Sb2Ni4O9 (P21)

The starting structure is that of Bi2Al4O9 (Pbam), with Al replaced by Ni, and Bi replaced by Sb.

VASP relaxed the atoms and the lattice in PBE+U, with PBE PAW potentials (O, Ni_pv, Sb), a 520 eV cutoff, Gaussian smearing of 0.05 eV, U = 6.2 eV on Ni d and 3×3×4 k-points along the computed cell's own vectors. r2SCAN was run once at that geometry, with no U, from the same starting spins. The spins are collinear and spin–orbit coupling is left out, so no moment has an orbital part. An atom's moment is the part within a sphere round it, so the atoms' moments needn't add up to the cell's. In a test, such moments on V to Ni lay typically 0.2 to 0.4 μB from measured ordered moments. In a test, a search of spin orders like the one below ended with antiparallel spins for three in four known antiferromagnets, and with parallel ones for seven in eight ferromagnets.

Computing times, on virtual CPUs of a shared Intel Xeon server
Method | k-points | Work | Runs | Total CPU time
PBE+U (VASP) | 3×3×4 | 1 cell of 30 atoms, relaxed | 40 | 53 h
r2SCAN (VASP) | 3×3×4 | 1 cell of 30 atoms, fixed geometry | 1 | 2.3 h
A total includes any relaxation, mostly from another method's geometry, and further runs for band edges, spin states, other properties or references, whose cells and meshes can differ.

A machine-learned potential finds that the relaxed structure, once disturbed, distorts and gains about 150 meV per atom or more. In a metal, r2SCAN tends to overstate moments. The PBE+U formation energy is against the pure elements, each relaxed by the same method but with no U on Ni. It includes the fitted corrections of Wang et al. (2021) that the Materials Project uses: −0.687 eV for each O and −2.541 eV for each Ni. In a test on known compounds, such values lay typically 0.05 eV per atom from measured enthalpies, and over 0.18 in one case of ten. It doesn't show whether the crystal is stable against other compounds.

The crystal is monoclinic (P21). Its 30-atom cell in POSCAR format:
Sb2Ni4O9
1.0
7.9274 0 -0.0974
0 8.3281 0
-0.0738 0 6.1012
O Ni Sb
18 8 4
Direct
0.3334 0.9441 0.9943
0.6713 0.0527 0.996
0.8287 0.5527 0.004
0.1666 0.4441 0.0057
0.3609 0.9089 0.4876
0.6414 0.0875 0.4966
0.8586 0.5875 0.5034
0.1391 0.4089 0.5124
0.891 0.2711 0.2398
0.1008 0.7308 0.24
0.3992 0.2308 0.76
0.609 0.7711 0.7602
0.0109 0.0085 0.581
0.4891 0.5085 0.419
0.3801 0.2147 0.2324
0.6265 0.7864 0.2384
0.8735 0.2864 0.7616
0.1199 0.7147 0.7676
0.1468 0.8469 0.5136
0.8563 0.153 0.5053
0.6437 0.653 0.4947
0.3532 0.3469 0.4864
0.9992 0.498 0.2649
0.5008 0.998 0.7351
0.9973 0.4996 0.748
0.5027 0.9996 0.252
0.2792 0.7053 0.0212
0.7161 0.2926 0.0053
0.7839 0.7926 0.9947
0.2208 0.2053 0.9788

Spin moments in μB, in the same order of atoms:
PBE+U: 0.03 0.01 0.01 0.03 0.32 −0.22 −0.22 0.32 −0.05 0.10 0.10 −0.05 0.01 0.01 0.07 −0.06 −0.06 0.07 1.99 −1.98 −1.98 1.99 1.76 1.76 −1.70 −1.70 0.01 0.00 0.00 0.01
r2SCAN: 0.04 0.01 0.01 0.04 0.31 −0.18 −0.18 0.31 −0.06 0.17 0.17 −0.06 0.00 0.00 0.09 −0.12 −0.12 0.09 1.78 −1.73 −1.73 1.78 1.64 1.64 −1.37 −1.37 0.01 0.00 0.00 0.01

Net spin moment of the 30-atom cell: PBE+U gives 0.69 μB, r2SCAN gives 1.21 μB
Formation energy: PBE+U gives −1.166 eV/atom
Volume: PBE+U gives 13.42 Å³ per atom

In PBE+U the state given has antiparallel spins that don't cancel, and no gap or one of under 0.1 eV. Its spins started with sizes of 1 μB on Ni. The crystal was first relaxed from a start with parallel spins, and two other patterns of signs were then tried at that geometry. The lower lay 73 meV per atom of Ni below the first state, so it was relaxed in its turn and is the one given. The first had parallel spins, with a net moment of 19.30 μB for this cell. An order that wasn't tried may lie lower. The relaxation kept the symmetry of the atoms and their starting spins. Any distortions of under 0.02 Å were then averaged out. The crystal started in the space group Pbam and ended in P21. That change may belong to this one state at 0 K, and need not be seen in a sample. r2SCAN reached another spin state than PBE+U did.